Relaxed structures: Mo2IrNi

In Mo2IrNi, a fraction x of the Mo atoms was replaced by W. Every composition used one cell of 8 atoms with 4 of these sites, and the atoms and the lattice relaxed.

Mo2IrNi (Pmmm), relaxed in optPBE-vdW (VASP):
{"group": "Pmmm", "cell": {"a": 2.733, "b": 3.909, "c": 5.359}, "sites": [["Ir", "1h", 0.5, 0.5, 0.5], ["Mo", "2q", 0, 0, 0.2433], ["Ni", "1f", 0.5, 0.5, 0]]}

Mo2IrNi (Pmmm), relaxed in HSE06 (our DFT code):
{"group": "Pmmm", "cell": {"a": 2.697, "b": 3.864, "c": 5.265}, "sites": [["Ir", "1h", 0.5, 0.5, 0.5], ["Mo", "2q", 0, 0, 0.2434], ["Ni", "1f", 0.5, 0.5, 0]]}

Mo3WIr2Ni2 (Fmm2), relaxed in PBEsol (our DFT code):
{"group": "Fmm2", "cell": {"a": 5.394, "b": 7.715, "c": 10.583}, "sites": [["Ir", "8b", 0.25, 0.25, 0.2498], ["Mo", "4a", 0, 0, 0.1234], ["Mo", "4a", 0, 0, 0.3781], ["Mo", "4a", 0, 0, 0.6214], ["Ni", "8b", 0.25, 0.25, 0.5], ["W", "4a", 0, 0, 0.8776]]}

Mo3WIr2Ni2 (Fmm2), relaxed in optPBE-vdW (VASP):
{"group": "Fmm2", "cell": {"a": 5.473, "b": 7.82, "c": 10.737}, "sites": [["Ir", "8b", 0.25, 0.25, 0.2499], ["Mo", "4a", 0, 0, 0.1229], ["Mo", "4a", 0, 0, 0.3786], ["Mo", "4a", 0, 0, 0.6211], ["Ni", "8b", 0.25, 0.25, 0.5], ["W", "4a", 0, 0, 0.8778]]}

MoWIrNi (Fmmm), relaxed in PBEsol (our DFT code):
{"group": "Fmmm", "cell": {"a": 5.401, "b": 7.717, "c": 10.605}, "sites": [["Ir", "8e", 0.25, 0.25, 0], ["Mo", "8i", 0, 0, 0.3731], ["Ni", "8f", 0.25, 0.25, 0.25], ["W", "8i", 0, 0, 0.1282]]}

MoWIrNi (Fmmm), relaxed in optPBE-vdW (VASP):
{"group": "Fmmm", "cell": {"a": 5.48, "b": 7.823, "c": 10.756}, "sites": [["Ir", "8e", 0.25, 0.25, 0], ["Mo", "8i", 0, 0, 0.3726], ["Ni", "8f", 0.25, 0.25, 0.25], ["W", "8i", 0, 0, 0.1284]]}

MoWIrNi (Fmmm), relaxed in r2SCAN+rVV10 (our DFT code):
{"group": "Fmmm", "cell": {"a": 5.412, "b": 7.731, "c": 10.616}, "sites": [["Ir", "8e", 0.25, 0.25, 0], ["Mo", "8i", 0, 0, 0.3727], ["Ni", "8f", 0.25, 0.25, 0.25], ["W", "8i", 0, 0, 0.1284]]}

MoWIrNi (Fmmm), relaxed in HSE06 (our DFT code):
{"group": "Fmmm", "cell": {"a": 5.412, "b": 7.729, "c": 10.584}, "sites": [["Ir", "8e", 0.25, 0.25, 0], ["Mo", "8i", 0, 0, 0.373], ["Ni", "8f", 0.25, 0.25, 0.25], ["W", "8i", 0, 0, 0.1286]]}

MoW3Ir2Ni2 (Fmm2), relaxed in PBEsol (our DFT code):
{"group": "Fmm2", "cell": {"a": 5.409, "b": 7.72, "c": 10.628}, "sites": [["Ir", "8b", 0.25, 0.25, 0.2499], ["Mo", "4a", 0, 0, 0.6224], ["Ni", "8b", 0.25, 0.25, 0.5], ["W", "4a", 0, 0, 0.1229], ["W", "4a", 0, 0, 0.3784], ["W", "4a", 0, 0, 0.8767]]}

MoW3Ir2Ni2 (Fmm2), relaxed in optPBE-vdW (VASP):
{"group": "Fmm2", "cell": {"a": 5.486, "b": 7.827, "c": 10.777}, "sites": [["Ir", "8b", 0.25, 0.25, 0.2499], ["Mo", "4a", 0, 0, 0.622], ["Ni", "8b", 0.25, 0.25, 0.5], ["W", "4a", 0, 0, 0.1226], ["W", "4a", 0, 0, 0.3786], ["W", "4a", 0, 0, 0.877]]}

W2IrNi (Pmmm), relaxed in optPBE-vdW (VASP):
{"group": "Pmmm", "cell": {"a": 2.746, "b": 3.916, "c": 5.398}, "sites": [["Ir", "1h", 0.5, 0.5, 0.5], ["Ni", "1f", 0.5, 0.5, 0], ["W", "2q", 0, 0, 0.2448]]}

W2IrNi (Pmmm), relaxed in HSE06 (our DFT code):
{"group": "Pmmm", "cell": {"a": 2.716, "b": 3.868, "c": 5.316}, "sites": [["Ir", "1h", 0.5, 0.5, 0.5], ["Ni", "1f", 0.5, 0.5, 0], ["W", "2q", 0, 0, 0.2452]]}
